Relaxed structures: Mg2ZrFeRh4

In Mg2ZrFeRh4, one Mg atom in 8 (site 2 of 2) was replaced by Ca, Cd or In. All runs used one cell of 32 atoms, in which the atoms and the lattice relaxed.

Ca substituting for Mg (site 2 of 2) in Mg2ZrFeRh4 (P4/mmm), 1 in 8, spin-polarized, relaxed in r2SCAN:
{"group": "I4/mmm", "cell": {"a": 8.827, "c": 12.512}, "sites": [["Ca", "2b", 0, 0, 0.5], ["Fe", "4d", 0, 0.5, 0.25], ["Fe", "4e", 0, 0, 0.2488], ["Mg", "2a", 0, 0, 0], ["Mg", "4c", 0, 0.5, 0], ["Mg", "8f", 0.25, 0.25, 0.25], ["Rh", "16n", 0, 0.2489, 0.1311], ["Rh", "16n", 0, 0.2559, 0.3675], ["Zr", "8h", 0.2457, 0.2457, 0]]}

Ca substituting for Mg (site 2 of 2) in Mg2ZrFeRh4 (P4/mmm), 1 in 8, spin-polarized, relaxed in PBEsol:
{"group": "I4/mmm", "cell": {"a": 8.773, "c": 12.422}, "sites": [["Ca", "2b", 0, 0, 0.5], ["Fe", "4d", 0, 0.5, 0.25], ["Fe", "4e", 0, 0, 0.249], ["Mg", "2a", 0, 0, 0], ["Mg", "4c", 0, 0.5, 0], ["Mg", "8f", 0.25, 0.25, 0.25], ["Rh", "16n", 0, 0.249, 0.1314], ["Rh", "16n", 0, 0.2555, 0.3676], ["Zr", "8h", 0.2459, 0.2459, 0]]}

Cd substituting for Mg (site 2 of 2) in Mg2ZrFeRh4 (P4/mmm), 1 in 8, spin-polarized, relaxed in r2SCAN:
{"group": "I4/mmm", "cell": {"a": 8.764, "c": 12.528}, "sites": [["Cd", "2b", 0, 0, 0.5], ["Fe", "4d", 0, 0.5, 0.25], ["Fe", "4e", 0, 0, 0.2489], ["Mg", "2a", 0, 0, 0], ["Mg", "4c", 0, 0.5, 0], ["Mg", "8f", 0.25, 0.25, 0.25], ["Rh", "16n", 0, 0.2497, 0.1299], ["Rh", "16n", 0, 0.2532, 0.3667], ["Zr", "8h", 0.2488, 0.2488, 0.5]]}

Cd substituting for Mg (site 2 of 2) in Mg2ZrFeRh4 (P4/mmm), 1 in 8, spin-polarized, relaxed in PBEsol:
{"group": "I4/mmm", "cell": {"a": 8.711, "c": 12.447}, "sites": [["Cd", "2b", 0, 0, 0.5], ["Fe", "4d", 0, 0.5, 0.25], ["Fe", "4e", 0, 0, 0.2491], ["Mg", "2a", 0, 0, 0], ["Mg", "4c", 0, 0.5, 0], ["Mg", "8f", 0.25, 0.25, 0.25], ["Rh", "16n", 0, 0.2498, 0.1301], ["Rh", "16n", 0, 0.2531, 0.3665], ["Zr", "8h", 0.2487, 0.2487, 0.5]]}

In substituting for Mg (site 2 of 2) in Mg2ZrFeRh4 (P4/mmm), 1 in 8, spin-polarized, relaxed in r2SCAN:
{"group": "I4/mmm", "cell": {"a": 8.775, "c": 12.524}, "sites": [["Fe", "4d", 0, 0.5, 0.25], ["Fe", "4e", 0, 0, 0.2479], ["In", "2b", 0, 0, 0.5], ["Mg", "2a", 0, 0, 0], ["Mg", "4c", 0, 0.5, 0], ["Mg", "8f", 0.25, 0.25, 0.25], ["Rh", "16n", 0, 0.25, 0.1306], ["Rh", "16n", 0, 0.2522, 0.3679], ["Zr", "8h", 0.2491, 0.2491, 0]]}

In substituting for Mg (site 2 of 2) in Mg2ZrFeRh4 (P4/mmm), 1 in 8, spin-polarized, relaxed in PBEsol:
{"group": "I4/mmm", "cell": {"a": 8.723, "c": 12.444}, "sites": [["Fe", "4d", 0, 0.5, 0.25], ["Fe", "4e", 0, 0, 0.248], ["In", "2b", 0, 0, 0.5], ["Mg", "2a", 0, 0, 0], ["Mg", "4c", 0, 0.5, 0], ["Mg", "8f", 0.25, 0.25, 0.25], ["Rh", "16n", 0, 0.25, 0.1308], ["Rh", "16n", 0, 0.2523, 0.3677], ["Zr", "8h", 0.2492, 0.2492, 0]]}
